Relaxed structures from a DFT study of As on Dy's site in Dy2O3 (Ia-3)

They can include metastable forms and reference structures, such as a clean host or a free molecule. Learned potentials proposed many of the starting structures, and made any amorphous part.

A periodic cell (AsDy31O48), relaxed in DD-RSH-CAM:
80
Lattice="0 0 -10.5989 0 10.5989 0 10.5989 0 0" pbc="T T T"
Dy 0.017 5.287 -10.587
Dy 7.953 7.607 -10.577
Dy 2.659 2.977 -10.546
O 3.82 1.353 -9.559
O 6.799 3.908 -9.57
O 1.508 6.735 -9.543
O 8.979 9.101 -9.395
O 1.316 9.755 -9.379
O 1.079 3.827 -9.203
O 6.332 6.768 -9.231
O 4.202 9.072 -9.221
O 6.659 1.011 -9.113
O 9.444 1.643 -9.125
O 3.925 4.237 -9.11
O 9.261 6.303 -9.083
Dy 5.332 2.634 -8.31
Dy 10.553 7.975 -8.325
Dy 2.995 0.034 -7.956
Dy 8.337 0.028 -7.984
Dy 7.621 5.272 -7.96
Dy 2.317 5.321 -7.939
Dy 10.589 2.652 -7.6
Dy 5.325 7.946 -7.61
O 1.382 1.026 -6.789
O 9.232 4.263 -6.768
O 3.945 6.351 -6.791
O 6.688 9.557 -6.803
O 4.246 1.482 -6.7
O 6.358 3.781 -6.672
O 1.057 6.826 -6.676
O 9.629 9.121 -6.641
O 6.819 6.662 -6.353
O 3.785 9.229 -6.366
O 9.143 1.376 -6.269
O 1.525 3.954 -6.326
Dy 0.004 0.014 -5.266
Dy 2.667 2.318 -5.313
Dy 7.969 2.986 -5.278
Dy 0.008 5.319 -5.309
Dy 5.32 5.292 -5.304
Dy 2.662 7.606 -5.29
Dy 7.972 8.302 -5.327
Dy 5.321 10.59 -5.324
O 6.78 1.367 -4.273
O 3.825 3.914 -4.256
O 9.119 6.691 -4.235
O 1.53 9.221 -4.181
O 6.341 9.076 -3.962
O 1.114 1.507 -3.878
O 9.58 3.829 -3.92
O 4.253 6.767 -3.931
O 3.945 1.043 -3.816
O 6.689 4.255 -3.794
O 1.371 6.352 -3.776
O 9.233 9.535 -3.801
Dy 5.325 2.64 -2.987
Dy 10.573 7.947 -2.986
Dy 2.372 0.003 -2.692
Dy 7.607 0.006 -2.657
Dy 2.991 5.261 -2.655
Dy 8.304 5.303 -2.636
Dy 10.559 2.653 -2.329
Dy 5.324 7.925 -2.336
O 9.121 1.215 -1.7
O 1.402 4.179 -1.464
O 6.671 6.326 -1.509
O 3.926 9.515 -1.515
O 6.288 1.452 -1.372
O 4.238 3.767 -1.366
O 9.589 6.814 -1.353
O 1.006 9.216 -1.288
O 3.806 6.645 -1.063
O 6.796 9.198 -1.062
O 9.121 3.973 -1.027
O 1.43 1.147 -0.861
As 0.344 10.468 -0.144
Dy 8.004 2.274 -0.026
Dy 5.322 5.263 -0.014
Dy 2.722 8.25 -0.025
Dy 5.332 10.576 0.001

A periodic cell (AsDy31O48, charge -1, net moment 1 μB), relaxed in DD-RSH-CAM:
80
Lattice="0 0 -10.5989 0 10.5989 0 10.5989 0 0" pbc="T T T"
Dy 2.641 2.991 -10.563
Dy 7.961 7.627 -10.583
Dy 5.322 10.59 -10.591
As 0.36 0.363 -10.237
O 3.836 1.382 -9.558
O 6.802 3.921 -9.56
O 1.497 6.691 -9.54
O 8.944 9.12 -9.359
O 9.58 1.474 -9.257
O 1.042 3.836 -9.217
O 6.335 6.784 -9.225
O 4.254 9.123 -9.207
O 6.693 1.06 -9.102
O 3.929 4.256 -9.097
O 9.236 6.304 -9.102
O 1.347 9.573 -9.12
Dy 5.318 2.651 -8.295
Dy 10.552 7.973 -8.308
Dy 2.991 0.036 -7.958
Dy 7.613 5.293 -7.958
Dy 2.304 5.319 -7.948
Dy 8.277 10.582 -7.941
Dy 0.037 2.642 -7.607
Dy 5.305 7.955 -7.608
O 1.382 1.042 -6.763
O 9.235 4.241 -6.804
O 3.933 6.348 -6.795
O 6.663 9.556 -6.778
O 4.256 1.503 -6.67
O 6.348 3.805 -6.666
O 1.04 6.802 -6.677
O 9.575 9.105 -6.623
O 3.795 9.235 -6.357
O 9.123 1.392 -6.347
O 1.502 3.929 -6.343
O 6.803 6.671 -6.348
Dy 10.59 0.008 -5.278
Dy 2.65 2.304 -5.28
Dy 7.955 2.991 -5.294
Dy 5.306 5.307 -5.292
Dy 10.591 5.314 -5.308
Dy 2.641 7.614 -5.307
Dy 7.956 8.293 -5.287
Dy 5.291 10.592 -5.286
O 6.784 1.374 -4.264
O 3.804 3.933 -4.251
O 9.093 6.664 -4.261
O 1.497 9.237 -4.294
O 1.059 1.498 -3.906
O 9.555 3.821 -3.936
O 4.25 6.803 -3.929
O 6.338 9.093 -3.935
O 3.921 1.04 -3.797
O 6.67 4.251 -3.796
O 1.373 6.335 -3.815
O 9.225 9.549 -3.791
Dy 5.292 2.642 -2.986
Dy 0.016 7.961 -2.972
Dy 7.627 0.016 -2.638
Dy 2.99 5.306 -2.644
Dy 8.292 5.312 -2.643
Dy 2.29 10.552 -2.625
Dy 10.582 2.659 -2.322
Dy 5.311 7.957 -2.306
O 9.12 1.24 -1.654
O 1.392 4.253 -1.476
O 6.663 6.339 -1.506
O 1.24 8.945 -1.478
O 3.975 9.577 -1.494
O 6.305 1.498 -1.363
O 4.241 3.795 -1.364
O 9.548 6.809 -1.374
O 6.808 9.226 -1.051
O 1.471 1.346 -1.021
O 9.104 3.976 -1.024
O 3.82 6.664 -1.043
Dy 7.973 2.291 -0.048
Dy 0.008 5.322 -0.009
Dy 5.313 5.292 -0.007
Dy 2.658 8.277 -0.015

A periodic cell (AsDy31O48, charge -2), relaxed in DD-RSH-CAM:
80
Lattice="0 0 -10.5989 0 10.5989 0 10.5989 0 0" pbc="T T T"
Dy 7.944 7.615 -10.585
Dy 5.333 10.586 -10.591
Dy 2.606 2.96 -10.526
As 0.565 0.569 -10.032
O 3.898 1.395 -9.569
O 6.801 3.917 -9.568
O 1.493 6.689 -9.544
O 8.862 9.073 -9.309
O 9.505 1.542 -9.217
O 1.031 3.898 -9.205
O 6.319 6.769 -9.229
O 4.27 9.133 -9.21
O 6.692 1.057 -9.106
O 3.929 4.255 -9.081
O 9.226 6.293 -9.114
O 1.389 9.495 -9.05
Dy 5.329 2.649 -8.298
Dy 10.538 7.98 -8.312
Dy 2.96 0.073 -7.993
Dy 2.301 5.329 -7.95
Dy 7.618 5.282 -7.964
Dy 8.274 10.597 -7.948
Dy 0.074 2.606 -7.639
Dy 5.306 7.969 -7.616
O 9.237 4.232 -6.81
O 3.936 6.359 -6.795
O 6.66 9.565 -6.775
O 1.395 1.032 -6.7
O 4.255 1.519 -6.669
O 6.358 3.805 -6.662
O 1.031 6.801 -6.682
O 9.574 9.108 -6.617
O 6.801 6.668 -6.354
O 3.79 9.237 -6.366
O 9.133 1.389 -6.332
O 1.518 3.929 -6.344
Dy 10.585 0.008 -5.266
Dy 2.649 2.301 -5.27
Dy 7.968 2.983 -5.294
Dy 5.303 5.304 -5.296
Dy 10.59 5.3 -5.326
Dy 2.635 7.619 -5.317
Dy 7.953 8.291 -5.297
Dy 5.272 10.59 -5.299
O 6.769 1.371 -4.28
O 9.082 6.65 -4.276
O 1.485 9.227 -4.305
O 3.804 3.937 -4.24
O 1.056 1.494 -3.908
O 9.563 3.824 -3.94
O 4.245 6.801 -3.932
O 6.323 9.083 -3.949
O 3.916 1.031 -3.797
O 6.667 4.245 -3.799
O 1.37 6.319 -3.83
O 9.213 9.53 -3.788
Dy 5.282 2.636 -2.98
Dy 0.014 7.944 -2.983
Dy 7.615 0.014 -2.655
Dy 2.983 5.306 -2.631
Dy 8.29 5.302 -2.647
Dy 2.285 10.538 -2.617
Dy 10.597 2.652 -2.325
Dy 5.3 7.954 -2.308
O 9.073 1.289 -1.737
O 1.388 4.268 -1.466
O 6.649 6.323 -1.517
O 1.289 8.862 -1.525
O 3.981 9.575 -1.49
O 6.294 1.486 -1.372
O 4.232 3.789 -1.362
O 9.529 6.811 -1.386
O 1.539 1.388 -1.097
O 6.81 9.213 -1.069
O 9.107 3.982 -1.026
O 3.824 6.66 -1.035
Dy 7.98 2.287 -0.062
Dy 0.008 5.333 -0.014
Dy 5.3 5.273 -0.009
Dy 2.65 8.274 0.001

A periodic cell (AsDy31O48, charge +1, atomic moments summing to 0.9 μB), relaxed in r2SCAN:
80
Lattice="0 0 -10.5989 0 10.5989 0 10.5989 0 0" pbc="T T T"
Dy 2.639 2.986 -10.554
As 0.064 10.57 -10.539
O 9.228 9.28 -9.687
O 3.829 1.379 -9.551
O 6.809 3.917 -9.568
O 1.489 6.73 -9.546
O 9.769 1.322 -9.342
O 1.245 9.802 -9.284
O 1.039 3.837 -9.216
O 6.34 6.813 -9.243
O 4.171 9.108 -9.225
O 6.723 1.036 -9.117
O 3.915 4.248 -9.101
O 9.227 6.396 -9.096
Dy 5.326 2.657 -8.301
Dy 0 7.953 -8.323
Dy 7.603 5.305 -7.958
Dy 8.325 10.569 -7.973
Dy 2.989 0.052 -7.942
Dy 2.305 5.32 -7.937
Dy 0.035 2.644 -7.617
Dy 5.272 7.945 -7.615
O 1.372 1.038 -6.768
O 9.232 4.243 -6.817
O 3.912 6.351 -6.783
O 6.672 9.553 -6.828
O 4.243 1.497 -6.684
O 6.344 3.809 -6.679
O 1.03 6.813 -6.676
O 9.558 9.101 -6.705
O 9.102 1.368 -6.413
O 1.488 3.916 -6.351
O 6.778 6.672 -6.359
O 3.774 9.239 -6.354
Dy 10.585 0 -5.292
Dy 2.649 2.306 -5.278
Dy 7.94 2.983 -5.317
Dy 5.292 5.299 -5.299
Dy 10.588 5.297 -5.298
Dy 2.638 7.612 -5.283
Dy 7.93 8.284 -5.317
Dy 5.291 10.592 -5.301
O 6.79 1.363 -4.262
O 9.091 6.672 -4.254
O 3.799 3.92 -4.249
O 1.484 9.233 -4.199
O 1.038 1.492 -3.881
O 9.545 3.786 -3.922
O 4.233 6.783 -3.921
O 6.328 9.087 -3.942
O 3.906 1.034 -3.785
O 6.667 4.243 -3.813
O 1.349 6.348 -3.785
O 9.207 9.547 -3.833
Dy 5.296 2.646 -2.988
Dy 10.552 7.952 -2.984
Dy 8.277 5.285 -2.657
Dy 7.601 10.582 -2.653
Dy 2.259 0.013 -2.626
Dy 2.974 5.279 -2.647
Dy 10.551 2.629 -2.28
Dy 5.282 7.942 -2.319
O 9.206 1.025 -1.504
O 1.367 4.199 -1.476
O 6.665 6.348 -1.501
O 3.888 9.556 -1.499
O 6.347 1.491 -1.365
O 4.234 3.786 -1.36
O 9.546 6.775 -1.379
O 0.914 9.195 -1.289
O 9.098 3.921 -1.027
O 3.777 6.678 -1.044
O 6.768 9.221 -1.044
O 1.335 1.249 -0.825
Dy 7.974 2.256 -0.019
Dy 5.298 5.291 -0.004
Dy 10.592 5.302 -0.006
Dy 7.946 7.615 -0.038
Dy 2.643 8.308 -0.034
Dy 5.295 10.597 -0.005
